Relaxed structures: AsS

In AsS, a fraction x of the S atoms was replaced by O. Every composition used one cell of 8 atoms with 4 of these sites, and the atoms and the lattice relaxed.

AsS (C2/m), relaxed in r2SCAN+D3(BJ) (our DFT code) (doubtful: it relaxed to a cell whose proportions differ from the given one's by over 8%):
{"group": "C2/m", "cell": {"a": 12.896, "b": 3.335, "c": 4.598, "beta": 100.84}, "sites": [["As", "4i", 0.0849, 0, 0.4105], ["S", "4i", 0.1531, 0.5, 0.7283]]}

As4S3O (P1), relaxed in HSE06+D3(BJ) (our DFT code):
8
Lattice="-0.5817 3.2035 4.2468 0.6517 3.1858 -4.2251 -6.2125 -1.6628 0.3824" pbc="T T T"
O -1.51 1.62 -2.444
As -4.78 1.491 -2.249
As -0.845 3.127 -1.648
S -3.822 -0.119 -0.992
S -4.311 3.139 -0.807
S -1.884 1.606 1.037
As -5.391 1.555 1.909
As -1.446 3.282 2.563

As2SO (P-1), unstable to distortion according to a learned potential, relaxed in r2SCAN+D3(BJ) (our DFT code):
{"group": "P-1", "cell": {"a": 5.372, "b": 5.464, "c": 6.445, "alpha": 90.97, "beta": 107.43, "gamma": 111.38}, "sites": [["As", "2i", 0.0022, 0.6007, 0.177], ["As", "2i", 0.4963, 0.0991, 0.1749], ["O", "2i", 0.1209, 0.7137, 0.7178], ["S", "2i", 0.4813, 0.7174, 0.3227]]}

As2SO (P-1), unstable to distortion according to a learned potential, relaxed in SCAN+rVV10 (VASP):
{"group": "P-1", "cell": {"a": 5.374, "b": 5.447, "c": 6.396, "alpha": 91.83, "beta": 106.63, "gamma": 111.07}, "sites": [["As", "2i", 0.0034, 0.6032, 0.1793], ["As", "2i", 0.4943, 0.0991, 0.1767], ["O", "2i", 0.1227, 0.7132, 0.7161], ["S", "2i", 0.4801, 0.7145, 0.319]]}

As2SO (P-1), unstable to distortion according to a learned potential, relaxed in HSE06+D3(BJ) (our DFT code):
{"group": "P-1", "cell": {"a": 5.226, "b": 5.304, "c": 6.344, "alpha": 91.77, "beta": 107.25, "gamma": 109.66}, "sites": [["As", "2i", 0.001, 0.6062, 0.1781], ["As", "2i", 0.4914, 0.1015, 0.1754], ["O", "2i", 0.1241, 0.71, 0.7162], ["S", "2i", 0.4855, 0.7142, 0.3238]]}

As2SO (P-1), unstable to distortion according to a learned potential, relaxed in LDA (SIESTA):
{"group": "P-1", "cell": {"a": 5.079, "b": 5.114, "c": 6.019, "alpha": 95.33, "beta": 105.64, "gamma": 104.11}, "sites": [["As", "2i", 0.0044, 0.3875, 0.8043], ["As", "2i", 0.4881, 0.1148, 0.1907], ["O", "2i", 0.1152, 0.7245, 0.7061], ["S", "2i", 0.4948, 0.6992, 0.3235]]}

As4SO3 (P1), relaxed in r2SCAN+D3(BJ) (our DFT code):
8
Lattice="-0.5319 2.9346 4.2709 0.4698 2.9395 -4.2778 -5.9781 -1.412 0.2362" pbc="T T T"
As -4.798 1.52 -2.361
O -3.938 2.98 -1.714
As -1.134 2.958 -1.597
S -4.023 0.044 -0.847
O -2.078 1.476 1.631
O -1.891 4.403 1.586
As -4.983 1.547 1.7
As -1.315 2.92 2.521

As4SO3 (P1), relaxed in HSE06+D3(BJ) (our DFT code):
8
Lattice="-0.521 2.9296 4.1521 0.4759 2.9289 -4.1532 -5.8761 -1.4239 0.2388" pbc="T T T"
As -4.679 1.496 -2.321
O -3.845 2.95 -1.65
As -1.086 2.952 -1.548
S -3.96 0.024 -0.786
O -1.855 4.395 1.538
O -2.057 1.481 1.586
As -4.899 1.523 1.657
As -1.304 2.917 2.474

AsO (P-1), relaxed in rVV10 (our DFT code):
{"group": "P-1", "cell": {"a": 2.984, "b": 3.852, "c": 5.938, "alpha": 104.67, "beta": 104.53, "gamma": 90.02}, "sites": [["As", "2i", 0.1173, 0.591, 0.2348], ["O", "2i", 0.3756, 0.0985, 0.7513]]}

AsO (P-1), relaxed in r2SCAN+D3(BJ) (our DFT code):
{"group": "P-1", "cell": {"a": 2.865, "b": 4.028, "c": 5.837, "alpha": 105.26, "beta": 104.19, "gamma": 90.01}, "sites": [["As", "2i", 0.1165, 0.5872, 0.2333], ["O", "2i", 0.3753, 0.1197, 0.7505]]}

AsO (started in P-1), relaxed in HSE06+D3(BJ) (our DFT code):
{"group": "C2/m", "cell": {"a": 11.115, "b": 2.845, "c": 3.978, "beta": 104.82}, "sites": [["As", "4i", 0.1173, 0, 0.5862], ["O", "4i", 0.1242, 0.5, 0.88]]}
